Relaxed structures: Pd5SnGe

In Pd5SnGe, every Ge atom was replaced by Ga or Pb. Each began in the structure of Pd5SnGe, and the atoms and the lattice relaxed within its symmetry.

Pd5SnGe (P4/mmm), relaxed in r2SCAN (VASP):
{"group": "P4/mmm", "cell": {"a": 4.02, "c": 6.993}, "sites": [["Ge", "1b", 0, 0, 0.5], ["Pd", "1a", 0, 0, 0], ["Pd", "4i", 0, 0.5, 0.2873], ["Sn", "1c", 0.5, 0.5, 0]]}

Pd5SnGe (P4/mmm), relaxed in PBEsol (GPAW):
{"group": "P4/mmm", "cell": {"a": 3.992, "c": 6.946}, "sites": [["Ge", "1b", 0, 0, 0.5], ["Pd", "1a", 0, 0, 0], ["Pd", "4i", 0, 0.5, 0.2866], ["Sn", "1c", 0.5, 0.5, 0]]}

Pd5SnGa (P4/mmm), relaxed in PBEsol (GPAW):
{"group": "P4/mmm", "cell": {"a": 4.036, "c": 6.829}, "sites": [["Ga", "1b", 0, 0, 0.5], ["Pd", "1a", 0, 0, 0], ["Pd", "4i", 0, 0.5, 0.2822], ["Sn", "1c", 0.5, 0.5, 0]]}

Pd5SnPb (P4/mmm), relaxed in PBEsol (GPAW):
{"group": "P4/mmm", "cell": {"a": 4.013, "c": 7.592}, "sites": [["Pb", "1b", 0, 0, 0.5], ["Pd", "1a", 0, 0, 0], ["Pd", "4i", 0, 0.5, 0.2533], ["Sn", "1c", 0.5, 0.5, 0]]}

Pd5SnPb (P4/mmm), held on the lattice of Pd5SnGe, relaxed in r2SCAN (VASP):
{"group": "P4/mmm", "cell": {"a": 4.02, "c": 6.993}, "sites": [["Pb", "1b", 0, 0, 0.5], ["Pd", "1a", 0, 0, 0], ["Pd", "4i", 0, 0.5, 0.2583], ["Sn", "1c", 0.5, 0.5, 0]]}

Pd5SnPb (P4/mmm), held on the lattice of Pd5SnGe, relaxed in PBEsol (GPAW):
{"group": "P4/mmm", "cell": {"a": 3.992, "c": 6.946}, "sites": [["Pb", "1b", 0, 0, 0.5], ["Pd", "1a", 0, 0, 0], ["Pd", "4i", 0, 0.5, 0.2587], ["Sn", "1c", 0.5, 0.5, 0]]}
